Relaxed structures: In2GeSiO7

Shear strain was applied to In2GeSiO7 between [100] and [010]. The strain is the decrease of the right angle between them, in hundredths of a radian. Indices refer to the conventional cell of the ordered crystal (Cm). Only the atoms relaxed in the strained cells.

In2GeSiO7 (Cm), +1.5% shear strain between [100] and [010], relaxed in PBEsol (VASP):
11
Lattice="3.267 -4.3598 0.0004 3.3327 4.4093 0.0004 -1.0075 -0.0076 4.7427" pbc="T T T"
In 3.296 1.718 0.015
O 1.308 -1.344 1.043
O 1.318 1.362 1.038
O 3.798 0.02 1.19
Si 1.066 0.012 1.958
O -0.432 0.004 2.555
Ge 4.436 0.03 2.82
O 2.03 0.017 3.306
O 4.189 -1.463 3.718
O 4.196 1.527 3.715
In 2.251 -1.676 4.731

In2GeSiO7 (Cm), +3% shear strain between [100] and [010], relaxed in PBEsol (VASP):
11
Lattice="3.2341 -4.335 0.0004 3.3656 4.434 0.0004 -1.0075 -0.0151 4.7427" pbc="T T T"
In 3.315 1.743 0.029
O 1.304 -1.335 1.045
O 1.322 1.37 1.035
O 3.799 0.039 1.19
Si 1.066 0.023 1.958
O -0.432 0.009 2.555
Ge 4.436 0.06 2.82
O 2.029 0.034 3.306
O 4.185 -1.431 3.72
O 4.2 1.559 3.714
In 2.233 -1.659 4.717

In2GeSiO7 (Cm), +4.5% shear strain between [100] and [010], relaxed in PBEsol (VASP):
11
Lattice="3.2012 -4.3103 0.0004 3.3985 4.4588 0.0004 -1.0075 -0.0227 4.7427" pbc="T T T"
In 3.334 1.768 0.043
O 1.299 -1.326 1.047
O 1.327 1.379 1.033
O 3.799 0.059 1.19
Si 1.066 0.035 1.958
O -0.433 0.013 2.554
Ge 4.437 0.089 2.82
O 2.028 0.051 3.306
O 4.182 -1.399 3.721
O 4.203 1.591 3.712
In 2.214 -1.642 4.704
